Relaxed structures: NbWS4

In NbWS4, every Nb atom was replaced by V, Mo, Sn or Ta. Each began in the structure of NbWS4, and the atoms and the lattice relaxed within its symmetry.

VWS4 (Cm), held on the lattice of NbWS4, relaxed in PBE+D3(BJ) (GPAW):
{"group": "Cm", "cell": {"a": 11.913, "b": 3.231, "c": 5.611, "beta": 99.05}, "sites": [["S", "2a", 0.128, 0.5, 0.2042], ["S", "2a", 0.1287, 0, 0.7148], ["S", "2a", 0.3731, 0.5, 0.629], ["S", "2a", 0.3748, 0, 0.1194], ["V", "2a", 0.0008, 0, 0.0039], ["W", "2a", 0.0008, 0.5, 0.4975]]}
